Trigonal Pd2AgSn2 from first principles

The starting structure is that of Pd2AuSn2 (P3m1), with Au replaced by Ag.

How was it computed?
The geometry is from PBEsol (VASP, 450 eV cutoff) under symmetry constraints. Values from the machine-learned potential PET-OMat-S follow a separate relaxation.

Computing times, on virtual CPUs of a shared server
Method | k-points | One run
PBEsol (VASP) | 9×9×6 | 56 s on 1 CPU
r2SCAN (VASP) | 9×9×6 | 2.3 min on 1 CPU
PET-OMat-S | n/a | under 1 s on 1 CPU
One run is the wall time to compute the 5-atom cell from scratch, at fixed geometry with those k-points, plus any analysis of its bands, orbitals and charges, which differs between methods.

The density of states is a broadened average over interpolated bands, and can be 20% or more from the value at the Fermi level itself.

Where are the atoms?
data_Pd2AgSn2
_symmetry_space_group_name_H-M 'P3m1'
_symmetry_Int_Tables_number 156
_cell_length_a 4.434
_cell_length_b 4.434
_cell_length_c 5.602
_cell_angle_alpha 90
_cell_angle_beta 90
_cell_angle_gamma 120
loop_
_atom_site_label
_atom_site_fract_x
_atom_site_fract_y
_atom_site_fract_z
Pd1 0.6667 0.3333 0.2194
Pd2 0.3333 0.6667 0.4957
Ag1 0.3333 0.6667 0.9857
Sn1 0.6667 0.3333 0.7307
Sn2 0 0 0.3186

What does the calculation predict?
Property | PBEsol | PET-OMat-S
Formation energy (eV/atom) | −0.395 | −0.369
Volume per atom (Å³) | 19.08 | 20.14
Bulk modulus (GPa) | 118 | 96
Density of states at E_F (states/eV per atom) | 0.33 | n/a
Shear modulus (GPa) | 34 | 26
Debye temperature from elasticity (K) | 236 | 207
Highest phonon at Γ (cm⁻¹) | 204 | 188

It has no band gap in PBEsol.

What is known of its stability?
At 0 K, PBEsol finds no imaginary vibration at the zone centre.